Relaxed structures: BaSrTi2O6

One point defect at a time was put into BaSrTi2O6: Ti vacancy (site 1 of 2); Ti vacancy (site 2 of 2). The perfect cell has 30 atoms. Its lattice was held, and the atoms relaxed.

A neutral Ti vacancy (site 1 of 2) in BaSrTi2O6 (R3m), 30-atom cell, spin-polarized, relaxed in PBEsol (Quantum ESPRESSO):
29
Lattice="2.7888 -4.8303 0 2.7888 4.8303 0 0 0 13.6978" pbc="T T T"
O 2.789 0.006 0.167
O 1.4 2.412 0.167
O 4.178 2.412 0.167
Ti 2.789 1.61 1.108
Sr 2.789 -1.61 2.227
O 1.386 0.8 2.378
O 4.192 0.8 2.378
O 2.789 3.23 2.378
Ti 0 0 3.328
Ba 2.789 1.61 4.5
O 2.789 -3.227 4.645
O 1.389 -0.802 4.645
O 4.189 -0.802 4.645
Ti 2.789 -1.61 5.605
Sr 0 0 6.686
O 1.42 -2.4 6.875
O 4.157 -2.4 6.875
O 2.789 -0.03 6.875
Ti 2.789 1.61 7.725
Ba 2.789 -1.61 9.288
O 1.679 0.969 9.253
O 3.899 0.969 9.253
O 2.789 2.892 9.253
Sr 2.789 1.61 11.454
O 2.789 -3.137 11.559
O 1.466 -0.846 11.559
O 4.111 -0.846 11.559
Ti 2.789 -1.61 12.575
Ba 0 0 13.603

A neutral Ti vacancy (site 2 of 2) in BaSrTi2O6 (R3m), 30-atom cell, spin-polarized, relaxed in PBEsol (Quantum ESPRESSO):
29
Lattice="2.7888 -4.8303 0 2.7888 4.8303 0 0 0 13.6978" pbc="T T T"
Ba 5.562 -0.027 0.12
O 2.773 -0.195 0.255
Ti 2.773 1.529 0.957
O 2.773 3.026 2.236
O 1.417 1.197 2.256
O 4.128 1.197 2.256
Sr 2.773 -1.637 2.458
Ba 2.773 1.567 4.549
O 1.657 -0.896 4.582
O 3.889 -0.896 4.582
O 2.773 -3.358 5.014
Ti 2.773 -1.785 5.867
Sr 2.773 4.743 6.898
O 4.236 -2.286 7.022
O 2.773 0.081 6.952
O 4.098 2.545 7.022
Ti 2.773 1.552 8.041
Ba 2.773 -1.596 9.204
O 1.364 0.811 9.181
O 4.181 0.811 9.181
O 2.773 3.215 9.35
Ti 5.562 -0.016 10.323
O 2.773 -3.124 11.383
Sr 2.773 1.601 11.36
O 1.405 -0.648 11.515
O 4.14 -0.648 11.515
Ti 2.773 -1.658 12.536
O 1.427 2.351 13.518
O 4.118 2.351 13.518
